Computed properties of HfPtNiGa (P-6m2)

This crystal was modelled from ScPtNiGa (P-6m2) by replacing Sc by Hf.

How was it computed?
Our DFT code relaxed the cell in r2SCAN, with our DFT code's soft PAW datasets, plane waves to 500 eV, Gaussian smearing of 0.1 eV. A copy was also relaxed with the hybrid HSE06 (our DFT code) and PBEsol (our DFT code).

Computing times, on virtual CPUs of a shared AMD EPYC server
Method | k-points | One run
r2SCAN (our DFT code) | 10×10×4 | 68 s on 1 CPU
PBEsol (our DFT code) | 10×10×4 | 40 s on 1 CPU
r2SCAN+SOC (our DFT code) | 10×10×4 | 84 s on 2 CPUs
TM (VASP) | 10×10×4 | not given
HISS (our DFT code) | 8×8×3 | 59 s on 4 CPUs
HSE06 (our DFT code) | 8×8×3 | 52 s on 4 CPUs
PBEsol+DMFT (w2dynamics) | 12×12×6 | not given
One run is the wall time to compute the 8-atom cell from scratch, at fixed geometry with those k-points, plus any analysis of its bands, orbitals and charges, which differs between methods. DMFT's k-points and times are for primitive cells, which can have fewer atoms, and one run covers its bands and all the iterations of its loop.

The properties listed below are for a state with no moment on Ni. The resistivity is only the part that phonons cause in a perfect, ordered crystal, by the Boltzmann equation with harmonic phonons and no thermal expansion. In tests, half of 74 compounds measured 1.1 to 2 times r2SCAN's value, or 1.2 to 2.1 times PBEsol's, in part from their defects. A quarter measured more, carbides often several times as much, and a few about a third less than was computed. Spin-orbit coupling is left out, and can matter with Hf or Pt: in tests with Ta, W, Re, Ir and Pt, leaving it out put the resistivity 4 to 36% low. The mean over directions is the inverse of the mean conductivity, and is near a polycrystal's value. HSE06 tends to make a metal's bands too wide and its moments too large, so a GGA is often nearer to measurement.

Where are the atoms?
The crystal is hexagonal (P-6m2). Its primitive cell in extended XYZ format, in Å:
8
Lattice="4.1585 0 0 -2.0792 3.6013 0 0 0 8.3624" pbc="T T T"
Hf 0 0 0
Hf 0 2.401 4.181
Ni 0 0 2.863
Ni 0 0 5.5
Ga 2.079 1.2 2.292
Ga 2.079 1.2 6.07
Pt 0 2.401 1.401
Pt 0 2.401 6.962

What does the calculation predict?
Property | r2SCAN | HSE06 | PBEsol
Formation energy (eV/atom) | −0.841 | −0.902 | −0.809
Volume per atom (Å³) | 15.65 | 15.72 | 15.45
Resistivity from phonons at 300 K (mean over directions), in μΩ cm | 23.5 | n/a | 22.7
Bulk modulus (GPa) | n/a | n/a | 187

It has no band gap in r2SCAN. It has none in HISS or HSE06 either. Dynamical mean-field theory (PBEsol+DMFT in w2dynamics; U = 8.5 eV and J = 0.93 eV on Ni d) describes the paramagnet at 600 K. Such results depend on U and J. The paramagnet is a Fermi liquid. It has a mass enhancement of 1.1 and no large unscreened d moment.

What is known of its stability?
At 0 K, r2SCAN finds no imaginary vibration in a supercell of 256 atoms.